Monoclinic Fe2Li6CuAg from first principles

This crystal was modelled from FePd3Cu (C2/m) by replacing 50% of the Cu by Ag in an ordered pattern, then replacing Pd by Li.

How was it computed?
VASP relaxed the cell in r2SCAN, with PBE PAW potentials (Li_sv, Fe, Cu, Ag), a 520 eV cutoff, Gaussian smearing of 0.1 eV. A copy was also relaxed with PBEsol (VASP).

Computing times, on virtual CPUs of a shared Intel Xeon server
Method | k-points | One run
r2SCAN (VASP) | 11×11×4 | not given
PBEsol (VASP) | 11×11×4 | not given
v2-sregTM (VASP) | 11×11×4 | not given
PBEsol+DMFT (w2dynamics) | 14×14×4 | 9.2 min on 16 CPUs
One run is the wall time to compute the 10-atom cell from scratch, at fixed geometry with those k-points, plus any analysis of its bands, orbitals and charges, which differs between methods. DMFT's k-points and times are for primitive cells, which can have fewer atoms, and one run covers its bands and all the iterations of its loop.

r2SCAN tends to overstate a metal's moments. Bulk Fe2Li6CuAg was computed with parallel spins. At its relaxed geometry under PBEsol, one antiparallel start ends about 295 meV per magnetic atom higher, and no other order was tried. That test may not hold for r2SCAN, which finds much larger moments.

Where are the atoms?
data_Fe2Li6CuAg
_symmetry_space_group_name_H-M 'Cm'
_symmetry_Int_Tables_number 8
_cell_length_a 11.037
_cell_length_b 2.764
_cell_length_c 9.863
_cell_angle_alpha 90
_cell_angle_beta 97.78
_cell_angle_gamma 90
loop_
_atom_site_label
_atom_site_fract_x
_atom_site_fract_y
_atom_site_fract_z
Fe1 0.8203 0 0.544
Fe2 0.1688 0 0.4429
Ag1 0.9509 0 0.8132
Cu1 0.0583 0 0.1951
Li1 0.7551 0 0.2453
Li2 0.2378 0 0.7561
Li3 0.627 0 0.9835
Li4 0.3874 0 0.038
Li5 0.5436 0 0.6184
Li6 0.4507 0 0.3635

What does the calculation predict?
Property | Method and value
Formation energy (eV/atom) | r2SCAN gives 0.126, PBEsol gives 0.130
Spin moment per atom (μB) | r2SCAN gives 0.54, PBEsol gives 0.46
Volume per atom (Å³) | r2SCAN gives 14.90, PBEsol gives 14.12

It has no band gap in r2SCAN, and the states at the Fermi level are mainly Fe d. Dynamical mean-field theory (PBEsol+DMFT in w2dynamics; U = 6.6 eV and J = 0.82 eV on Fe d) describes the paramagnet at 600 K. Such results depend on U and J. The paramagnet is a metal whose carriers scatter strongly off the large moments of Fe, so no mass enhancement is given. It has unscreened d moments of up to 2.3 μB.

What is known of its stability?
At 0 K, the machine-learned potential PET-OMat-S finds no imaginary vibration in a supercell of 80 atoms. In r2SCAN it is unstable against its elements.